Tetragonal In4P2BiSb from first principles

In4P2BiSb was derived from B4P2AsSb (P-4m2; itself made from BP by substitution) by replacing As by Bi, then replacing B by In.

Method
We optimised the atoms and lattice with plane-wave r2SCAN in our DFT code, keeping the symmetry. For comparison we relaxed it with PBEsol (our DFT code), the machine-learned potential PET-OMAD-S and MS0 (VASP).

Computing times, on virtual CPUs of a shared AMD EPYC server
Method | k-points | One run
r2SCAN (our DFT code) | 6×6×2 | 45 s on 1 CPU
r2SCAN (VASP) | 6×6×2 | not given
PBEsol (our DFT code) | 6×6×2 | 25 s on 1 CPU
r2SCAN+rVV10 (VASP) | 6×6×2 | not given
MS0 (VASP) | 6×6×2 | not given
HSE06 (our DFT code) | 5×5×2 | 51 s on 2 CPUs
HISS (our DFT code) | 5×5×2 | 64 s on 2 CPUs
PET-OMAD-S | n/a | under 1 s on 1 CPU
One run is the wall time to compute the 8-atom cell from scratch, at fixed geometry with those k-points, plus any analysis of its bands, orbitals and charges, which differs between methods. Semilocal runs correct the energies, forces and stresses of HSE06 (our DFT code) and HISS (our DFT code) for a coarse k-mesh, and a single run's time leaves them out.

The formation energy's elemental references include orthorhombic P. MS0 is the first meta-GGA “made simple”.

Structure
The crystal is tetragonal (P-4m2). Its primitive cell in extended XYZ format, in Å:
8
Lattice="4.43 0 0 0 4.43 0 0 0 12.6165" pbc="T T T"
In 2.215 0 10.813
In 0 2.215 8.014
In 2.215 0 4.602
In 0 2.215 1.804
P 2.215 2.215 3.203
P 2.215 2.215 9.414
Bi 0 0 0
Sb 0 0 6.308

Stability
At 0 K, r2SCAN finds no imaginary vibration at the zone centre.

Properties
Property | Method and value
Formation energy (eV/atom) | r2SCAN gives −0.197, PBEsol gives −0.043, PET-OMAD-S gives −0.053, MS0 gives −0.093
Volume per atom (Å³) | r2SCAN gives 30.95, PBEsol gives 30.45, PET-OMAD-S gives 30.39, MS0 gives 30.84
Bulk modulus (GPa) | PBEsol gives 50, PET-OMAD-S gives 48
Shear modulus (GPa) | PBEsol gives 21, PET-OMAD-S gives 20
Debye temperature from elasticity (K) | PBEsol gives 201, PET-OMAD-S gives 196
Highest TO phonon at Γ (cm⁻¹) | r2SCAN gives 292, PBEsol gives 286, PET-OMAD-S gives 284

It has no band gap in r2SCAN. It has none in HSE06 either.